Crystal record: WPtNi6 (P4/mmm)

WPtNi6 was derived from WPdNi6 (P4/mmm) by replacing Pd by Pt.

The geometry is from r2SCAN (our DFT code, 500 eV cutoff) under symmetry constraints. Single-point runs followed with PBEsol+SOC (VASP). Values from the hybrid HSE06 (our DFT code) and PBEsol (our DFT code) follow a separate relaxation.

Computing times, on virtual CPUs of a shared AMD EPYC server
Method | k-points | One run
r2SCAN (our DFT code) | 10×10×5 | 69 s on 1 CPU
r2SCAN (VASP) | 10×10×5 | not given
PBEsol (our DFT code) | 10×10×5 | 48 s on 1 CPU
PBEsol+SOC (VASP) | 10×10×5 | not given
r2SCAN (our DFT code, second run) | 10×10×5 | 31 s on 1 CPU
r2SCAN-L (VASP) | 10×10×5 | not given
HSE06 (our DFT code) | 8×8×4 | 86 s on 4 CPUs
HSEsol (our DFT code) | 8×8×4 | 70 s on 4 CPUs
RPA@r2SCAN (VASP) | n/a | not given
One run is the wall time to compute the 8-atom cell from scratch, at fixed geometry with those k-points, plus any analysis of its bands, orbitals and charges, which differs between methods. The RPA's time for a cell covers about twenty starts of its program, on the primitive cell and several k-meshes, which count as one run.

The properties listed below are for a state with no moment on Ni. HSE06 tends to make a metal's bands too wide and its moments too large, so a GGA is often nearer to measurement. The density of states is a broadened average over interpolated bands, and can be 20% or more from the value at the Fermi level itself.

data_WPtNi6
_symmetry_space_group_name_H-M 'P4/mmm'
_symmetry_Int_Tables_number 123
_cell_length_a 3.605
_cell_length_b 3.605
_cell_length_c 7.197
_cell_angle_alpha 90
_cell_angle_beta 90
_cell_angle_gamma 90
loop_
_atom_site_label
_atom_site_fract_x
_atom_site_fract_y
_atom_site_fract_z
Ni1 0.5 0.5 0
Ni2 0.5 0.5 0.5
Ni3 0 0.5 0.2404
Pt1 0 0 0.5
W1 0 0 0

At 0 K, PBEsol finds no imaginary vibration at the zone centre. The RPA's numerical error is about 5 meV per atom in a crystal with a clear gap and 15 in one without, or at times three times that, so it doesn't resolve smaller differences. Its formation energies count from magnetic elements whose own energies can be 0.1 to 0.2 eV per atom off. In RPA@r2SCAN (VASP), at the r2SCAN geometry, this crystal's formation energy from the elements is −0.044 eV/atom.

Method | Formation energy (eV/atom) | Volume per atom (Å³) | Density of states at E_F (states/eV per atom) | Highest phonon at Γ (cm⁻¹)
r2SCAN | −0.043 | 11.69 | 0.66 | n/a
HSE06 | 0.072 | 11.65 | 0.33 | n/a
PBEsol | −0.098 | 11.58 | 0.78 | 270
PBEsol+SOC | n/a | n/a | 0.82 | n/a

It has no band gap in r2SCAN, and the states at the Fermi level are mainly Ni d. It has none in HSE06 or HSEsol either.